Magnetic moments of SrAgCrF6 (P-31c)

The starting structure is that of LiCaGaF6 (P-31c), with Ga replaced by Cr, Ca replaced by Sr, and Li replaced by Ag.

VASP relaxed the atoms and the lattice in PBE+U, with PBE PAW potentials (F, Cr_pv, Sr_sv, Ag), a 520 eV cutoff, Gaussian smearing of 0.05 eV, U = 3.7 eV on Cr d and 5×5×2 k-points along the computed cell's own vectors. r2SCAN was run once at that geometry, with no U, from the same starting spins. Its potential for Cr has the 3p shell in the core. The spins are collinear and spin–orbit coupling is left out, so no moment has an orbital part. An atom's moment is the part within a sphere round it, so the atoms' moments needn't add up to the cell's. In a test, such moments on V to Ni lay typically 0.2 to 0.4 μB from measured ordered moments. In a test, a search of spin orders like the one below ended with antiparallel spins for three in four known antiferromagnets, and with parallel ones for seven in eight ferromagnets.

Computing times, on virtual CPUs of a shared server
Method | k-points | Work | Runs | Total CPU time
PBE+U (VASP) | 5×5×2 | 1 cell of 18 atoms, relaxed | 3 | 37 min
r2SCAN (VASP) | 5×5×2 | 1 cell of 18 atoms, fixed geometry | 1 | 2.4 h
A total includes any relaxation, mostly from another method's geometry, and further runs for band edges, spin states, other properties or references, whose cells and meshes can differ.

The PBE+U formation energy is against the pure elements, each relaxed by the same method but with no U on Cr. It includes the fitted corrections of Wang et al. (2021) that the Materials Project uses: −0.462 eV for each F and −1.999 eV for each Cr. In a test on known compounds, such values lay typically 0.05 eV per atom from measured enthalpies, and over 0.18 in one case of ten. It doesn't show whether the crystal is stable against other compounds.

Net spin moment of the 18-atom cell: PBE+U gives 6.00 μB, r2SCAN gives 6.00 μB
Formation energy: PBE+U gives −3.050 eV/atom
Volume: PBE+U gives 16.23 Å³ per atom

In PBE+U the state given has parallel spins, and a gap at the computed k-points. Its spins started with sizes of 4 μB on Cr. The crystal was first relaxed from a start with parallel spins, and one other pattern of signs was then tried at that geometry. The first state is the one given. The other had antiparallel spins that cancel, and lay within 1 meV per atom of Cr of it, above or below. So small a difference leaves the true order open. The relaxation kept the symmetry of the atoms and their starting spins. Any distortions of under 0.02 Å were then averaged out.

The crystal is trigonal, P-31c (No. 163), with a = 5.817 Å, c = 9.968 Å. These and the sites are of the conventional cell, and the computed one has 18 atoms.

Element | Site | Position | Spin moment in PBE+U (μB) | Spin moment in r2SCAN (μB)
F | 12i | 0.3832, 0.0658, 0.1373 | 0.00 | 0.01
Cr | 2d | 2/3, 1/3, 1/4 | 2.92 | 2.87
Sr | 2b | 0, 0, 0 | 0.00 | 0.00
Ag | 2c | 1/3, 2/3, 1/4 | 0.00 | 0.00